Relaxed structures: Rb2MnSe2

In Rb2MnSe2, one Rb atom in 12 was replaced by Na or K. All runs used one cell of 30 atoms, in which the atoms and the lattice relaxed.

Rb2MnSe2 (Ibam), spin-polarized, not the ground state, relaxed in HSE06:
{"group": "Ibam", "cell": {"a": 7.369, "b": 13.802, "c": 6.702}, "sites": [["Mn", "4a", 0, 0, 0.25], ["Rb", "8j", 0.1644, 0.3536, 0], ["Se", "8j", 0.1885, 0.1016, 0]]}

Na substituting for Rb in Rb2MnSe2 (Ibam), 1 in 12, spin-polarized, not the ground state, relaxed in HSE06:
30
Lattice="3.705 6.8892 3.3823 3.6465 -6.8372 3.3384 7.2482 -0.0112 -13.3278" pbc="T T T"
Mn 7.215 -0.041 -11.661
Se 8.516 1.554 -10.053
Rb 9.659 -2.113 -10.012
Mn 7.338 0.045 -8.325
Na 11.917 -1.476 -6.91
Se 8.875 -1.302 -6.688
Rb 9.676 2.126 -6.685
Rb 8.519 -4.769 -6.637
Se 13.053 1.278 -6.622
Se 5.945 1.369 -6.598
Se 9.629 5.485 -6.535
Mn 7.394 -0.009 -4.968
Rb 6.102 -4.904 -3.299
Rb 9.857 -2.006 -3.336
Se 6.011 -1.443 -3.318
Se 8.729 1.41 -3.269
Rb 4.875 1.975 -3.296
Rb 8.541 4.882 -3.253
Mn 7.35 -0.016 -1.615
Se 4.99 -5.484 0.026
Rb 4.877 -2.025 0.031
Se 1.425 -1.388 0.018
Se 5.933 1.38 0.049
Rb 2.456 2.012 0.033
Se 8.692 -1.412 0.099
Rb 6.188 4.841 0.075
Mn 7.289 -0.002 1.758
Se 5.859 -1.389 3.448
Rb 4.765 2.047 3.363
Mn 7.321 -0.013 5.073

Na substituting for Rb in Rb2MnSe2 (Ibam), 1 in 12, spin-polarized, not the ground state, relaxed in PBEsol:
30
Lattice="3.5821 6.7516 3.2587 3.5927 -6.7586 3.2618 7.1729 -0.0025 -13.0388" pbc="T T T"
Mn 7.167 0.035 -11.402
Se 8.398 1.593 -9.808
Rb 9.56 -2.033 -9.746
Mn 7.202 0.05 -8.174
Se 8.633 -1.303 -6.568
Rb 8.39 -4.717 -6.514
Na 12.152 -1.803 -6.539
Se 12.882 1.253 -6.533
Se 5.825 1.354 -6.507
Rb 9.54 2.02 -6.534
Se 9.427 5.391 -6.533
Mn 7.213 -0.02 -4.906
Rb 9.622 -1.983 -3.322
Se 5.861 -1.419 -3.285
Rb 4.791 1.934 -3.261
Rb 8.362 4.78 -3.28
Rb 5.979 -4.823 -3.241
Se 8.52 1.366 -3.244
Mn 7.181 -0.041 -1.628
Se 4.922 -5.416 0.021
Rb 4.775 -2.013 0
Se 1.33 -1.39 0.035
Se 8.503 -1.421 0.023
Se 5.816 1.326 0.013
Rb 2.39 1.969 0.002
Rb 5.984 4.746 0.013
Mn 7.147 -0.05 1.661
Se 5.781 -1.424 3.311
Rb 4.708 1.939 3.266
Mn 7.153 -0.045 4.905

Na substituting for Rb in Rb2MnSe2 (Ibam), 1 in 12, spin-polarized, not the ground state, relaxed in r2SCAN:
30
Lattice="3.6716 6.8733 3.3476 3.6122 -6.8235 3.31 7.21 -0.0047 -13.234" pbc="T T T"
Mn 7.184 -0.006 -11.58
Se 8.451 1.599 -9.978
Rb 9.607 -2.099 -9.934
Mn 7.291 0.059 -8.278
Na 11.93 -1.574 -6.787
Se 8.811 -1.287 -6.652
Rb 8.443 -4.745 -6.596
Se 12.966 1.288 -6.594
Se 5.898 1.368 -6.566
Rb 9.615 2.122 -6.642
Se 9.563 5.49 -6.527
Mn 7.336 -0.007 -4.95
Rb 6.042 -4.888 -3.282
Rb 9.763 -2.002 -3.316
Se 5.966 -1.438 -3.309
Se 8.647 1.414 -3.26
Rb 4.838 1.973 -3.284
Rb 8.485 4.874 -3.253
Mn 7.287 -0.014 -1.618
Se 4.943 -5.47 0.022
Rb 4.839 -2.023 0.023
Se 1.4 -1.384 0.025
Se 5.887 1.375 0.038
Rb 2.432 2.011 0.016
Se 8.618 -1.409 0.079
Rb 6.129 4.827 0.064
Mn 7.23 -0.008 1.732
Rb 4.733 2.037 3.332
Se 5.823 -1.395 3.409
Mn 7.251 -0.011 5.022

K substituting for Rb in Rb2MnSe2 (Ibam), 1 in 12, spin-polarized, not the ground state, relaxed in HSE06:
30
Lattice="3.6788 6.8781 3.346 3.6751 -6.8765 3.3465 7.3545 0.0023 -13.3856" pbc="T T T"
Mn 7.347 0.018 -11.714
Se 8.693 1.486 -10.05
Rb 9.818 -2.019 -10.033
Mn 7.366 0.02 -8.373
Rb 8.573 -4.833 -6.692
K 12.276 -1.958 -6.693
Se 8.803 -1.367 -6.712
Se 5.968 1.39 -6.685
Se 13.281 1.375 -6.703
Rb 9.823 2.034 -6.698
Se 9.653 5.485 -6.698
Mn 7.378 -0.006 -5.025
Rb 9.845 -2.018 -3.36
Se 5.985 -1.417 -3.358
Rb 8.561 4.866 -3.351
Rb 6.148 -4.88 -3.34
Se 8.748 1.399 -3.338
Rb 4.888 1.999 -3.348
Mn 7.358 -0.012 -1.672
Se 5.057 -5.49 0.004
Rb 4.879 -2.026 -0.001
Se 1.381 -1.4 0.01
Se 8.736 -1.414 0.01
Se 5.959 1.384 0.002
Rb 2.466 2.016 -0.001
Rb 6.154 4.853 0.005
Mn 7.342 -0.014 1.683
Rb 4.854 2.009 3.347
Se 5.944 -1.411 3.363
Mn 7.343 -0.009 5.023

K substituting for Rb in Rb2MnSe2 (Ibam), 1 in 12, spin-polarized, not the ground state, relaxed in PBEsol:
30
Lattice="3.593 6.7985 3.2709 3.5893 -6.7971 3.2719 7.1828 0.0029 -13.0862" pbc="T T T"
Mn 7.178 0.019 -11.451
Rb 9.567 -1.988 -9.811
Se 8.481 1.463 -9.824
Mn 7.194 0.016 -8.187
Se 8.583 -1.35 -6.561
Se 12.986 1.361 -6.551
Se 9.437 5.425 -6.551
Rb 8.394 -4.782 -6.541
K 12.025 -1.931 -6.54
Se 5.84 1.371 -6.537
Rb 9.568 2.007 -6.548
Mn 7.203 -0.007 -4.913
Rb 5.977 -4.827 -3.265
Rb 9.587 -1.991 -3.284
Se 5.856 -1.397 -3.282
Se 8.529 1.381 -3.265
Rb 4.798 1.973 -3.273
Rb 8.388 4.814 -3.278
Mn 7.185 -0.012 -1.635
Se 4.927 -5.427 0.004
Rb 4.79 -1.998 -0.001
Se 1.335 -1.383 0.01
Se 8.52 -1.395 0.009
Se 5.832 1.366 0.003
Rb 2.383 1.989 -0.001
Rb 5.984 4.801 0.005
Mn 7.171 -0.015 1.646
Se 5.819 -1.393 3.29
Rb 4.769 1.981 3.272
Mn 7.172 -0.008 4.911

K substituting for Rb in Rb2MnSe2 (Ibam), 1 in 12, spin-polarized, not the ground state, relaxed in r2SCAN:
30
Lattice="3.6473 6.8793 3.322 3.6411 -6.8766 3.3233 7.2891 0.0045 -13.2913" pbc="T T T"
Mn 7.282 0.024 -11.631
Rb 9.723 -2.019 -9.966
Se 8.609 1.492 -9.979
Mn 7.302 0.021 -8.315
Se 8.724 -1.362 -6.666
Se 13.168 1.38 -6.656
Rb 9.726 2.042 -6.651
Se 9.572 5.49 -6.654
Rb 8.5 -4.826 -6.643
K 12.183 -1.954 -6.644
Se 5.919 1.388 -6.637
Mn 7.314 -0.006 -4.99
Rb 6.083 -4.878 -3.315
Rb 9.748 -2.022 -3.335
Se 5.938 -1.417 -3.335
Se 8.664 1.4 -3.314
Rb 4.852 2.002 -3.324
Rb 8.495 4.865 -3.329
Mn 7.293 -0.012 -1.66
Se 5.006 -5.49 0.004
Rb 4.843 -2.029 -0.002
Se 1.362 -1.399 0.01
Se 8.653 -1.414 0.01
Se 5.91 1.383 0.002
Rb 2.436 2.021 -0.002
Rb 6.093 4.85 0.006
Mn 7.275 -0.015 1.672
Se 5.895 -1.411 3.343
Rb 4.818 2.013 3.323
Mn 7.277 -0.007 4.988
